Relaxed structures: BiSeO

In BiSeO, every Se atom was replaced by S or Te. Each began in the structure of BiSeO, and the atoms and the lattice relaxed within its symmetry.

BiSeO (I4/mmm), relaxed in BEEF-vdW (VASP):
{"group": "I4/mmm", "cell": {"a": 4.056, "c": 15.791}, "sites": [["Bi", "4e", 0, 0, 0.1694], ["O", "4d", 0, 0.5, 0.25], ["Se", "4e", 0, 0, 0.4247]]}

BiSeO (I4/mmm), relaxed in r2SCAN+D4 (our DFT code):
{"group": "I4/mmm", "cell": {"a": 3.981, "c": 15.461}, "sites": [["Bi", "4e", 0, 0, 0.169], ["O", "4d", 0, 0.5, 0.25], ["Se", "4e", 0, 0, 0.4243]]}

BiSeO (I4/mmm), relaxed in optB88-vdW (SIESTA):
{"group": "I4/mmm", "cell": {"a": 4.068, "c": 15.734}, "sites": [["Bi", "4e", 0, 0, 0.1681], ["O", "4d", 0, 0.5, 0.25], ["Se", "4e", 0, 0, 0.4226]]}

BiSO (I4/mmm), relaxed in BEEF-vdW (VASP):
{"group": "I4/mmm", "cell": {"a": 3.984, "c": 14.899}, "sites": [["Bi", "4e", 0, 0, 0.1634], ["O", "4d", 0, 0.5, 0.25], ["S", "4e", 0, 0, 0.4304]]}

BiSO (I4/mmm), relaxed in r2SCAN+D4 (our DFT code):
{"group": "I4/mmm", "cell": {"a": 3.916, "c": 14.604}, "sites": [["Bi", "4e", 0, 0, 0.163], ["O", "4d", 0, 0.5, 0.25], ["S", "4e", 0, 0, 0.4293]]}

BiSO (I4/mmm), relaxed in HSE06 (our DFT code):
{"group": "I4/mmm", "cell": {"a": 3.914, "c": 14.693}, "sites": [["Bi", "4e", 0, 0, 0.1641], ["O", "4d", 0, 0.5, 0.25], ["S", "4e", 0, 0, 0.4298]]}

BiSO (I4/mmm), relaxed in optB88-vdW (SIESTA):
{"group": "I4/mmm", "cell": {"a": 3.996, "c": 14.81}, "sites": [["Bi", "4e", 0, 0, 0.1616], ["O", "4d", 0, 0.5, 0.25], ["S", "4e", 0, 0, 0.4282]]}

BiTeO (I4/mmm), unstable to distortion according to a learned potential, relaxed in BEEF-vdW (VASP):
{"group": "I4/mmm", "cell": {"a": 4.164, "c": 17.226}, "sites": [["Bi", "4e", 0, 0, 0.1785], ["O", "4d", 0, 0.5, 0.25], ["Te", "4e", 0, 0, 0.4199]]}

BiTeO (I4/mmm), unstable to distortion according to a learned potential, relaxed in r2SCAN+D4 (our DFT code):
{"group": "I4/mmm", "cell": {"a": 4.087, "c": 16.885}, "sites": [["Bi", "4e", 0, 0, 0.1781], ["O", "4d", 0, 0.5, 0.25], ["Te", "4e", 0, 0, 0.4196]]}

BiTeO (I4/mmm), unstable to distortion according to a learned potential, relaxed in HSE06 (our DFT code):
{"group": "I4/mmm", "cell": {"a": 4.082, "c": 16.898}, "sites": [["Bi", "4e", 0, 0, 0.1785], ["O", "4d", 0, 0.5, 0.25], ["Te", "4e", 0, 0, 0.4199]]}

BiTeO (I4/mmm), held on the lattice of BiSeO, relaxed in r2SCAN (our DFT code):
{"group": "I4/mmm", "cell": {"a": 3.994, "c": 15.541}, "sites": [["Bi", "4e", 0, 0, 0.1726], ["O", "4d", 0, 0.5, 0.25], ["Te", "4e", 0, 0, 0.416]]}

BiTeO (I4/mmm), held on the lattice of BiSeO, relaxed in BEEF-vdW (VASP):
{"group": "I4/mmm", "cell": {"a": 4.056, "c": 15.79}, "sites": [["Bi", "4e", 0, 0, 0.1725], ["O", "4d", 0, 0.5, 0.25], ["Te", "4e", 0, 0, 0.4161]]}

BiTeO (I4/mmm), held on the lattice of BiSeO, relaxed in r2SCAN+D4 (our DFT code):
{"group": "I4/mmm", "cell": {"a": 3.981, "c": 15.461}, "sites": [["Bi", "4e", 0, 0, 0.1722], ["O", "4d", 0, 0.5, 0.25], ["Te", "4e", 0, 0, 0.4158]]}

BiTeO (I4/mmm), held on the lattice of BiSeO, relaxed in HSE06 (our DFT code):
{"group": "I4/mmm", "cell": {"a": 3.978, "c": 15.531}, "sites": [["Bi", "4e", 0, 0, 0.1729], ["O", "4d", 0, 0.5, 0.25], ["Te", "4e", 0, 0, 0.4162]]}
